Crystal record: KPS3 (C2/m)

KPS3 was built from AgPS3 (C2/m) by replacing Ag by K.

The geometry is from PBE (GPAW, 550 eV cutoff) under symmetry constraints. Single-point runs followed with the hybrid HSE06 (VASP) and mBJ (VASP). Values from the machine-learned potential PET-OMat-S follow a separate relaxation.

Computing times, on virtual CPUs of a shared server
Method | k-points | One run
PBE (GPAW) | 5×5×4 | 4.7 min on 2 CPUs
mBJ (VASP) | 5×5×4 | not given
HSE06 (VASP) | 3×3×2 | not given
PET-OMat-S | n/a | under 1 s on 1 CPU
One run is the wall time to compute the 10-atom cell from scratch, at fixed geometry with those k-points, plus any analysis of its bands, orbitals and charges, which differs between methods.

An atom moved by 0.8 Å as the cell relaxed, so its bonds may not be those that it was built with. The cell's proportions changed by 37% as it relaxed. The HSE06 k-mesh misses a band edge, which was reached by a step of 0.20 eV along the PBE bands. The formation energy's elemental references include orthorhombic P and the S8 molecule.

The crystal is monoclinic (C2/m). Its primitive cell in extended XYZ format, in Å:
10
Lattice="5.498 -4.4646 0.2441 5.498 4.4646 0.2441 -3.9261 0 5.7081" pbc="T T T"
P 2.472 0 2.04
P 4.598 0 4.157
S 8.021 0 0.384
S -0.951 0 5.812
S 3.535 -1.569 3.098
S 3.535 1.569 3.098
S 6.533 0 3.722
S 0.537 0 2.475
K 5.498 2.275 0.244
K 5.498 -2.275 0.244

K has 8 S at 3.35 to 3.70 Å; P has 4 S at 1.98 to 2.17 Å.

At 0 K, PBE finds almost no stiffness against one strain.

Property | Method and value
Band gap (eV) | PBE gives 1.84, HSE06 gives 2.93, mBJ gives 2.88
Formation energy (eV/atom) | PBE gives −0.679, PET-OMat-S gives −0.688
Volume per atom (Å³) | PBE gives 28.88, PET-OMat-S gives 29.07
Harmonic-mean hole mass (m_e) | mBJ gives 2.37
Highest TO phonon at Γ (cm⁻¹) | PBE gives 640, PET-OMat-S gives 636

In PBE the gap is nearly direct; the valence edge is mainly S p; the conduction edge is mainly S p and P s.